Relaxed structures: W3Co2Al3

In W3Co2Al3, a fraction x of the Co atoms was replaced by Ni. Every composition used one cell of 16 atoms with 4 of these sites, and the atoms and the lattice relaxed.

W6Co3NiAl6 (P-6), relaxed in PBEsol:
{"group": "P-6", "cell": {"a": 6.955, "c": 5.419}, "sites": [["Al", "3j", 0.4152, 0.0854, 0], ["Al", "3k", 0.4165, 0.0865, 0.5], ["Co", "1a", 0, 0, 0], ["Co", "1c", "1/3", "2/3", 0], ["Co", "1d", "1/3", "2/3", 0.5], ["Ni", "1b", 0, 0, 0.5], ["W", "6l", 0.0538, 0.7158, 0.2484]]}

W3CoNiAl3 (P-62c), relaxed in PBEsol:
{"group": "P-62c", "cell": {"a": 6.98, "c": 5.403}, "sites": [["Al", "6h", 0.0004, 0.7497, 0.75], ["Co", "2d", "1/3", "2/3", 0.75], ["Ni", "2c", "1/3", "2/3", 0.25], ["W", "6g", 0, 0.383, 0]]}

W6CoNi3Al6 (P-6), unstable to distortion according to a learned potential, relaxed in PBEsol:
{"group": "P-6", "cell": {"a": 6.948, "c": 5.461}, "sites": [["Al", "3j", 0.0035, 0.754, 0], ["Al", "3k", 0.0029, 0.7518, 0.5], ["Co", "1f", "2/3", "1/3", 0.5], ["Ni", "1c", "1/3", "2/3", 0], ["Ni", "1d", "1/3", "2/3", 0.5], ["Ni", "1e", "2/3", "1/3", 0], ["W", "6l", 0.3873, 0.0042, 0.2525]]}

W3Ni2Al3 (P-62m), relaxed in r2SCAN:
{"group": "P-62m", "cell": {"a": 6.934, "c": 2.769}, "sites": [["Al", "3g", 0, 0.751, 0.5], ["Ni", "2d", "1/3", "2/3", 0.5], ["W", "3f", 0, 0.386, 0]]}

W3Ni2Al3 (P-62m), relaxed in PBEsol:
{"group": "P-62m", "cell": {"a": 6.932, "c": 2.749}, "sites": [["Al", "3g", 0, 0.2485, 0.5], ["Ni", "2d", "1/3", "2/3", 0.5], ["W", "3f", 0, 0.6143, 0]]}
